Relaxed structures: TaCuCo2

In TaCuCo2, every Ta atom was replaced by Nb or Mo. Each began in the structure of TaCuCo2, and the atoms and the lattice relaxed within its symmetry.

TaCuCo2 (P4/mmm), relaxed in PBEsol (VASP):
{"group": "P4/mmm", "cell": {"a": 3.784, "c": 3.332}, "sites": [["Co", "2e", 0, 0.5, 0.5], ["Cu", "1c", 0.5, 0.5, 0], ["Ta", "1a", 0, 0, 0]]}

MoCuCo2 (P4/mmm), held on the lattice of TaCuCo2, spin-polarized, relaxed in PBEsol (VASP):
{"group": "P4/mmm", "cell": {"a": 3.784, "c": 3.332}, "sites": [["Co", "2e", 0, 0.5, 0.5], ["Cu", "1c", 0.5, 0.5, 0], ["Mo", "1a", 0, 0, 0]]}
